Crystal record: K2CuBrCl6 (I4/mmm)

K2CuBrCl6 was modelled from Cs2CuBrCl6 (I4/mmm) by replacing Cs by K.

How was it computed?
r2SCAN: meta-GGA DFT (VASP), gave the structure
HSE06: hybrid DFT (VASP), relaxed for itself
PBEsol: plane-wave DFT (VASP), relaxed for itself

Computing times, on virtual CPUs of a shared Intel Xeon server
Method | k-points | One run
r2SCAN (VASP) | 4×4×4 | not given
r2SCAN (GPAW) | 4×4×4 | 4.6 min on 4 CPUs
PBEsol (VASP) | 4×4×4 | not given
r2SCAN+D3(BJ) (GPAW) | 4×4×4 | 12 min on 2 CPUs
TM (VASP) | 4×4×4 | not given
HSE06 (VASP) | 3×3×3 | not given
DD-RSH-CAM (VASP) | 3×3×3 | not given
One run is the wall time to compute the 10-atom cell from scratch, at fixed geometry with those k-points, plus any analysis of its bands, orbitals and charges, which differs between methods. One run of DD-RSH-CAM (VASP) leaves out the run for its permittivity. Semilocal runs correct the energies, forces and stresses of HSE06 (VASP) for a coarse k-mesh, and a single run's time leaves them out.

A machine-learned potential finds that this structure, once disturbed, distorts and gains at least 40 meV per atom. The formation energy's elemental references include the Br2 molecule.

What does the calculation predict?
Property | r2SCAN | HSE06 | PBEsol
Band gap (eV) | 0.69 | 1.48 | 0.48
Formation energy (eV/atom) | −1.132 | −0.968 | −1.017
Volume per atom (Å³) | 28.61 | 30.08 | 27.46
Harmonic-mean electron mass (m_e) | 0.291 | n/a | n/a

In r2SCAN the gap is direct; the valence edge is mainly Br p and Cl p; the conduction edge is mainly Cl p and Cu d.

What is known of its stability?
At 0 K, PBEsol finds it unstable, with imaginary vibration at the zone centre (down to 48i cm⁻¹).

Where are the atoms?
The crystal is tetragonal (I4/mmm). Its primitive cell in extended XYZ format, in Å:
10
Lattice="5.1938 -3.7113 3.7113 5.1938 3.7113 -3.7113 -5.1938 3.7113 3.7113" pbc="T T T"
Cl 2.817 0 0
Cl 7.571 0 0
Cl 0 1.549 1.549
Cl 5.194 2.163 2.163
Cl 5.194 2.163 -2.163
Cl 5.194 -2.163 2.163
Cu 0 0 0
Br 5.194 0 0
K 2.597 0 3.711
K 2.597 3.711 0

Cu has 6 Cl at 2.19 to 2.82 Å; Br has 6 Cl at 2.38 to 3.06 Å.